Relaxed structures: Pb3CdSe2Te2

One point defect at a time was put into Pb3CdSe2Te2: Te-on-Se antisite; Pb-on-Cd antisite; Se-on-Pb antisite (next to 6 Se). The perfect cell has 32 atoms. Its lattice was held, and the atoms relaxed.

Pb3CdSe2Te2 (R-3m), relaxed in PBEsol (VASP):
{"group": "R-3m", "cell": {"a": 4.368, "c": 42.446}, "sites": [["Cd", "3a", 0, 0, 0], ["Pb", "3b", 0, 0, 0.5], ["Pb", "6c", 0, 0, 0.2478], ["Se", "6c", 0, 0, 0.1259], ["Te", "6c", 0, 0, 0.372]]}

Pb3CdSe2Te2 (R-3m), relaxed in LDA (CP2K):
{"group": "R-3m", "cell": {"a": 4.316, "c": 41.824}, "sites": [["Cd", "3a", 0, 0, 0], ["Pb", "3b", 0, 0, 0.5], ["Pb", "6c", 0, 0, 0.2473], ["Se", "6c", 0, 0, 0.1262], ["Te", "6c", 0, 0, 0.3727]]}

A neutral Te-on-Se antisite in Pb3CdSe2Te2 (R-3m), 32-atom cell, relaxed in PBEsol (VASP):
{"group": "R3m", "cell": {"a": 8.736, "c": 42.446}, "sites": [["Cd", "3a", 0, 0, 0.0002], ["Cd", "9b", 0.168, 0.336, 0.3328], ["Pb", "3a", 0, 0, 0.2478], ["Pb", "3a", 0, 0, 0.5001], ["Pb", "3a", 0, 0, 0.7524], ["Pb", "9b", 0.0014, 0.5007, 0.2482], ["Pb", "9b", 0.0085, 0.5043, 0.5013], ["Pb", "9b", 0.172, 0.3441, 0.0842], ["Se", "3a", 0, 0, 0.8763], ["Se", "9b", 0.1667, 0.3335, 0.2075], ["Se", "9b", 0.1667, 0.3335, 0.4594], ["Te", "3a", 0, 0, 0.1256], ["Te", "3a", 0, 0, 0.3694], ["Te", "3a", 0, 0, 0.6282], ["Te", "9b", 0.0001, 0.5001, 0.3721], ["Te", "9b", 0.0009, 0.5004, 0.6278]]}

A neutral Te-on-Se antisite in Pb3CdSe2Te2 (R-3m), 32-atom cell, relaxed in LDA (CP2K):
{"group": "R3m", "cell": {"a": 8.632, "c": 41.824}, "sites": [["Cd", "3a", 0, 0, 0.9998], ["Cd", "9b", 0.0028, 0.5014, 0.0005], ["Pb", "3a", 0, 0, 0.247], ["Pb", "3a", 0, 0, 0.4998], ["Pb", "3a", 0, 0, 0.7527], ["Pb", "9b", 0.0108, 0.5054, 0.2487], ["Pb", "9b", 0.1672, 0.3344, 0.0857], ["Pb", "9b", 0.1708, 0.3416, 0.832], ["Se", "3a", 0, 0, 0.1241], ["Se", "9b", 0.0002, 0.5001, 0.8736], ["Se", "9b", 0.0003, 0.5001, 0.1261], ["Te", "3a", 0, 0, 0.3727], ["Te", "3a", 0, 0, 0.6299], ["Te", "3a", 0, 0, 0.8742], ["Te", "9b", 0.1669, 0.3337, 0.9605], ["Te", "9b", 0.1671, 0.3342, 0.7062]]}

A neutral Pb-on-Cd antisite in Pb3CdSe2Te2 (R-3m), 32-atom cell, relaxed in PBEsol (VASP):
{"group": "R-3m", "cell": {"a": 8.736, "c": 42.446}, "sites": [["Cd", "9e", 0, 0.5, 0], ["Pb", "3a", 0, 0, 0], ["Pb", "3b", 0, 0, 0.5], ["Pb", "6c", 0, 0, 0.2457], ["Pb", "9d", 0, 0.5, 0.5], ["Pb", "18h", 0.001, 0.5005, 0.2474], ["Se", "6c", 0, 0, 0.1258], ["Se", "18h", 0.0025, 0.5013, 0.1266], ["Te", "6c", 0, 0, 0.3716], ["Te", "18h", 0.0124, 0.5062, 0.374]]}

A neutral Pb-on-Cd antisite in Pb3CdSe2Te2 (R-3m), 32-atom cell, relaxed in LDA (CP2K):
{"group": "R-3m", "cell": {"a": 8.632, "c": 41.824}, "sites": [["Cd", "9e", 0, 0.5, 0], ["Pb", "3a", 0, 0, 0], ["Pb", "3b", 0, 0, 0.5], ["Pb", "6c", 0, 0, 0.2455], ["Pb", "9d", 0, 0.5, 0.5], ["Pb", "18h", 0.0008, 0.5004, 0.2469], ["Se", "6c", 0, 0, 0.1261], ["Se", "18h", 0.0021, 0.501, 0.1268], ["Te", "6c", 0, 0, 0.3723], ["Te", "18h", 0.0104, 0.5052, 0.3745]]}

A neutral Se-on-Pb antisite (next to 6 Se) in Pb3CdSe2Te2 (R-3m), 32-atom cell, relaxed in PBEsol (VASP):
32
Lattice="-4.3678 -7.5652 0 -4.3678 7.5652 0 0 -5.0435 -14.1486" pbc="T T T"
Te -4.542 -9.976 -12.557
Te -2.227 -6.279 -12.519
Te -6.626 -6.178 -12.44
Te -4.515 -2.526 -12.439
Pb -4.389 -7.482 -10.475
Pb -6.635 -3.764 -10.508
Pb -2.261 -3.809 -10.476
Pb -4.402 0.015 -10.481
Se -4.6 -4.907 -8.931
Se -2.198 -1.253 -8.813
Se -6.582 -0.949 -8.586
Se -4.629 2.399 -8.617
Se -2.216 -6.351 -7.077
Pb -0.024 -2.554 -7.077
Pb -4.367 -2.524 -7.069
Pb -2.194 1.265 -7.084
Se -4.09 -7.431 -5.567
Se -2.167 -4.066 -5.537
Se -6.545 -3.787 -5.341
Se -4.141 -0.129 -5.222
Pb -4.345 -5.061 -3.673
Pb -6.476 -1.234 -3.678
Pb -4.359 2.446 -3.677
Pb -2.133 -1.32 -3.646
Te -4.228 -2.519 -1.714
Te -2.121 1.135 -1.715
Te -6.515 1.241 -1.635
Te -4.192 4.952 -1.597
Cd -2.185 -3.781 -0.002
Cd -4.372 0 -0.002
Cd -0.006 0.004 -0.003
Cd -2.208 3.75 -0.002

A neutral Se-on-Pb antisite (next to 6 Se) in Pb3CdSe2Te2 (R-3m), 32-atom cell, relaxed in LDA (CP2K):
32
Lattice="-4.3159 -7.4753 0 -4.3159 7.4753 0 0 -4.9835 -13.9413" pbc="T T T"
Te -4.476 -9.866 -12.344
Te -2.203 -6.202 -12.307
Te -6.546 -6.109 -12.232
Te -4.451 -2.49 -12.231
Pb -4.333 -7.411 -10.31
Pb -2.219 -3.764 -10.309
Pb -6.522 -3.736 -10.319
Pb -4.341 0.009 -10.314
Se -4.522 -4.864 -8.779
Se -2.173 -1.237 -8.672
Se -6.502 -0.959 -8.47
Se -4.55 2.383 -8.499
Se -2.19 -6.276 -6.973
Pb -4.317 -2.496 -6.967
Pb -0.026 -2.528 -6.973
Pb -2.169 1.247 -6.98
Se -4.06 -7.352 -5.476
Se -2.142 -3.991 -5.447
Se -6.466 -3.742 -5.274
Se -4.117 -0.115 -5.167
Pb -4.303 -4.996 -3.632
Pb -2.139 -1.283 -3.628
Pb -6.417 -1.224 -3.636
Pb -4.316 2.43 -3.637
Te -4.183 -2.49 -1.714
Te -2.096 1.134 -1.715
Te -6.435 1.225 -1.639
Te -4.155 4.899 -1.602
Cd -2.161 -3.739 0
Cd -4.321 0 -0.002
Cd -0.007 0.001 -0.005
Cd -2.179 3.709 -0.002
